Relaxed structures: Ti6TaVC4

Hydrostatic pressure was applied to Ti6TaVC4. The atoms and the lattice relaxed at each pressure.

Ti6TaVC4 (Cm), at 3 GPa, relaxed in PBE:
{"group": "Cm", "cell": {"a": 10.432, "b": 6.005, "c": 6.017, "beta": 125.01}, "sites": [["C", "2a", 0.3718, 0.5, 0.1202], ["C", "2a", 0.3732, 0.5, 0.6241], ["C", "4b", 0.1242, 0.2544, 0.1226], ["Ta", "2a", 0.1233, 0, 0.8714], ["Ti", "2a", 0.1178, 0, 0.3572], ["Ti", "2a", 0.1302, 0.5, 0.3759], ["Ti", "4b", 0.3725, 0.2554, 0.3738], ["Ti", "4b", 0.3768, 0.2543, 0.8757], ["V", "2a", 0.1367, 0.5, 0.9069]]}

Ti6TaVC4 (Cm), at 6 GPa, relaxed in PBE:
{"group": "Cm", "cell": {"a": 10.374, "b": 5.971, "c": 5.981, "beta": 125.02}, "sites": [["C", "2a", 0.3718, 0.5, 0.1201], ["C", "2a", 0.3731, 0.5, 0.6239], ["C", "4b", 0.1242, 0.2546, 0.1229], ["Ta", "2a", 0.1239, 0, 0.8707], ["Ti", "2a", 0.1184, 0, 0.3588], ["Ti", "2a", 0.1295, 0.5, 0.3769], ["Ti", "4b", 0.3731, 0.2542, 0.3745], ["Ti", "4b", 0.3764, 0.2532, 0.8751], ["V", "2a", 0.1359, 0.5, 0.9047]]}

Ti6TaVC4 (Cm), at 9 GPa, relaxed in PBE:
{"group": "Cm", "cell": {"a": 10.321, "b": 5.938, "c": 5.947, "beta": 125.02}, "sites": [["C", "2a", 0.3718, 0.5, 0.12], ["C", "2a", 0.3729, 0.5, 0.6237], ["C", "4b", 0.1242, 0.2548, 0.1231], ["Ta", "2a", 0.1244, 0, 0.87], ["Ti", "2a", 0.1189, 0, 0.3601], ["Ti", "2a", 0.1289, 0.5, 0.3779], ["Ti", "4b", 0.3736, 0.253, 0.375], ["Ti", "4b", 0.3761, 0.2522, 0.8746], ["V", "2a", 0.1353, 0.5, 0.9028]]}
